Relaxed structures: GaIn3O6

In GaIn3O6, one In atom in 12 (site 2 of 3) was replaced by Si, Zr or Er. All runs used one cell of 40 atoms, in which the atoms and the lattice relaxed.

Si substituting for In (site 2 of 3) in GaIn3O6 (R3), 1 in 12, relaxed in PBEsol:
{"group": "R3", "cell": {"a": 10.707, "c": 14.187}, "sites": [["Ga", "3a", 0, 0, 0.6455], ["Ga", "9b", 0.1676, 0.8208, 0.9717], ["In", "3a", 0, 0, 0.369], ["In", "3a", 0, 0, 0.8606], ["In", "9b", 0.0031, 0.4971, 0.8594], ["In", "9b", 0.1648, 0.8285, 0.4743], ["In", "9b", 0.1713, 0.3454, 0.6934], ["O", "9b", 0.0017, 0.1457, 0.7446], ["O", "9b", 0.0103, 0.149, 0.0985], ["O", "9b", 0.0179, 0.8448, 0.5815], ["O", "9b", 0.0248, 0.3553, 0.5866], ["O", "9b", 0.0325, 0.6934, 0.0737], ["O", "9b", 0.1421, 0.135, 0.2475], ["O", "9b", 0.1478, 0.6675, 0.5822], ["O", "9b", 0.1552, 0.4659, 0.0763], ["Si", "3a", 0, 0, 0.1557]]}

Zr substituting for In (site 2 of 3) in GaIn3O6 (R3), 1 in 12, relaxed in PBEsol:
{"group": "R3", "cell": {"a": 10.804, "c": 14.271}, "sites": [["Ga", "3a", 0, 0, 0.6478], ["Ga", "9b", 0.1662, 0.8302, 0.9797], ["In", "3a", 0, 0, 0.3643], ["In", "3a", 0, 0, 0.8618], ["In", "9b", 0.1663, 0.8311, 0.4742], ["In", "9b", 0.1666, 0.833, 0.6898], ["In", "9b", 0.1673, 0.3366, 0.1967], ["O", "9b", 0.0206, 0.3508, 0.5849], ["O", "9b", 0.0212, 0.1769, 0.0816], ["O", "9b", 0.0216, 0.8497, 0.5831], ["O", "9b", 0.0278, 0.6919, 0.0787], ["O", "9b", 0.1442, 0.0025, 0.7452], ["O", "9b", 0.1503, 0.6703, 0.5838], ["O", "9b", 0.1569, 0.1444, 0.2505], ["O", "9b", 0.1605, 0.4708, 0.0787], ["Zr", "3a", 0, 0, 0.1454]]}
